Orthorhombic Ta2Ni3PdAu2 from first principles

Ta2Ni3PdAu2 was built from TaPd2Cu (I4/mmm) by replacing Cu by Au, then replacing 75% of the Pd by Ni in an ordered pattern.

r2SCAN: meta-GGA DFT, gave the structure
PBEsol: plane-wave DFT, relaxed for itself
SevenNet-0: machine-learned potential, relaxed for itself

Computing times, on virtual CPUs of a shared AMD EPYC server
Method | k-points | One run
r2SCAN | 8×8×6 | 2 min on 1 CPU
PBEsol | 8×8×6 | 70 s on 1 CPU
r2SCAN (second run) | 8×8×6 | 69 s on 1 CPU
SevenNet-0 | n/a | under 1 s on 1 CPU
One run is the wall time to compute the 8-atom cell from scratch, at fixed geometry with those k-points, plus any analysis of its bands, orbitals and charges, which differs between methods.

The properties listed below are for a state with no moment on Ni. The density of states is a broadened average over interpolated bands, and can be 20% or more from the value at the Fermi level itself.

data_Ta2Ni3PdAu2
_symmetry_space_group_name_H-M 'C222'
_symmetry_Int_Tables_number 21
_cell_length_a 5.535
_cell_length_b 7.443
_cell_length_c 5.559
_cell_angle_alpha 90
_cell_angle_beta 90
_cell_angle_gamma 90
loop_
_atom_site_label
_atom_site_fract_x
_atom_site_fract_y
_atom_site_fract_z
Au1 0.25 0.25 0.2607
Ni1 0 0.5 0
Ni2 0 0 0.5
Ni3 0 0.5 0.5
Pd1 0 0 0
Ta1 0.25 0.25 0.7481

Property | r2SCAN | PBEsol | SevenNet-0
Formation energy (eV/atom) | −0.168 | −0.226 | −0.237
Volume per atom (Å³) | 14.31 | 14.11 | 14.63
Bulk modulus (GPa) | 225 | 231 | n/a
Density of states within 0.4 eV of E_F (states/eV per atom) | 0.71 | 0.72 | n/a
Shear modulus (GPa) | 60 | 69 | n/a
Debye temperature from elasticity (K) | 275 | 296 | n/a

It has no band gap in r2SCAN, and the states at the Fermi level are mainly Ta d and Ni d. The force field EAM disagrees on the shear modulus, giving 35 GPa.

At 0 K, PBEsol finds no imaginary vibration at the zone centre, though SevenNet-0 finds it unstable, with imaginary vibration at the zone centre (down to 28i cm⁻¹). Its r2SCAN energy of mixing from TaPd2Au and TaNi2Au in the I4/mmm structure is +32 meV/atom.